Relaxed structures: PdSi

Films of PdSi with (001) faces were cut to different thicknesses. Each has the bulk's composition, and bare surfaces. The in-plane lattice was held at the bulk's, and all atoms relaxed.

The (001) surface of PdSi (Pnma), 6.1 Å film, relaxed in PBEsol (VASP):
8
Lattice="5.5454 0 0 0 3.4519 0 0 0 18.1701" pbc="T T F"
Si 4.495 2.589 6.642
Pd 2.855 0.863 7.305
Pd 0.021 0.863 7.926
Si 1.744 2.589 8.576
Si 3.802 0.863 9.594
Pd 5.524 2.589 10.244
Pd 2.69 2.589 10.865
Si 1.05 0.863 11.528

The (001) surface of PdSi (Pnma), 12.2 Å film, relaxed in PBEsol (VASP):
16
Lattice="5.5454 0 0 0 3.4519 0 0 0 24.2469" pbc="T T F"
Si 4.503 2.589 6.635
Pd 2.852 0.863 7.283
Pd 0.021 0.863 7.946
Si 1.764 2.589 8.571
Si 3.771 0.863 9.547
Pd 5.526 2.589 10.258
Pd 2.745 2.589 10.958
Si 0.988 0.863 11.67
Si 4.558 2.589 12.577
Pd 2.8 0.863 13.289
Pd 0.02 0.863 13.989
Si 1.774 2.589 14.7
Si 3.782 0.863 15.676
Pd 5.524 2.589 16.301
Pd 2.694 2.589 16.963
Si 1.042 0.863 17.611
